Crystal record: KNaTaNbS6 (P1)

KNaTaNbS6 was derived from KNaNb2O6 (Cm) by replacing O by S, then replacing 50% of the Nb by Ta in an ordered pattern.

Method
GPAW relaxed the cell in PBEsol, with GPAW's PBE PAW data sets, plane waves to 500 eV, Gaussian smearing of 0.02 eV. That geometry also served for the hybrid HSE06 (VASP).

Computing times, on virtual CPUs of a shared Intel Xeon server
Method | k-points | One run
PBEsol (GPAW) | 4×4×5 | 3.8 min on 2 CPUs
r2SCAN (GPAW) | 4×4×5 | 5 min on 8 CPUs
Hartree-Fock (VASP) | 2×2×3 | not given
HSE06 (VASP) | 2×2×3 | not given
One run is the wall time to compute the 10-atom cell from scratch, at fixed geometry with those k-points, plus any analysis of its bands, orbitals and charges, which differs between methods.

The relaxed crystal lies within 0.1 Å of the higher symmetry P2. In a test of crystals so near a higher symmetry, about one in twenty had stopped over 1 meV per atom short of its minimum. The formation energy's elemental references include the S8 molecule.

Structure
The crystal is triclinic (P1). Its primitive cell in JSON:
{"lattice_angstrom": [[4.402, -4.4097, -0.0156], [4.4031, 4.4107, -0.0144], [-0.0213, 0.0008, 5.6979]], "species": ["S", "S", "S", "S", "S", "S", "Na", "K", "Ta", "Nb"], "fractional": [[0.1689, 0.1695, 0.4846], [0.8418, 0.8415, 0.4815], [0.6659, 0.3411, 0.4698], [0.34, 0.6657, 0.4706], [0.0018, 0.5045, 0.9679], [0.5042, 0.0014, 0.9681], [0.5036, 0.5029, 0.9832], [0.0043, 0.0046, 0.9944], [0.9993, 0.5024, 0.5765], [0.5024, 0.9988, 0.5785]]}

Properties
Method | Band gap (eV) | Formation energy (eV/atom) | Volume per atom (Å³) | Bulk modulus (GPa)
PBEsol | 0.13 | −1.025 | 22.13 | 35
HSE06 | 0.53 | n/a | n/a | n/a

The PBEsol gap is so narrow that the bands may be crossed or inverted. Hartree-Fock typically makes a semiconductor's gap 5.9 eV too wide. Hartree-Fock in the program VASP disagrees on the band gap, giving 6.13 eV. TM in the program VASP has no result, as its relaxation didn't settle in 14 steps. The machine-learned potential SevenNet-l3i5 has no result, as it relaxes the crystal to another structure.

Stability
At 0 K, PBEsol finds no imaginary vibration at the zone centre.